Relaxed structures: SiC

In SiC, every Si atom was replaced by Ti, Sn or Hf. Each began in the structure of SiC, and the atoms and the lattice relaxed within its symmetry.

TiC (P63/mmc), relaxed in revTPSS (VASP):
{"group": "P6_3/mmc", "cell": {"a": 3.603, "c": 4.287}, "sites": [["C", "2d", "1/3", "2/3", 0.75], ["Ti", "2c", "1/3", "2/3", 0.25]]}

SnC (P63mc), relaxed in revTPSS (VASP):
{"group": "P6_3mc", "cell": {"a": 3.574, "c": 5.852}, "sites": [["C", "2b", "1/3", "2/3", 0.8752], ["Sn", "2b", "1/3", "2/3", 0.4998]]}

HfC (P63/mmc), relaxed in revTPSS (VASP):
{"group": "P6_3/mmc", "cell": {"a": 3.825, "c": 4.616}, "sites": [["C", "2d", "1/3", "2/3", 0.75], ["Hf", "2c", "1/3", "2/3", 0.25]]}
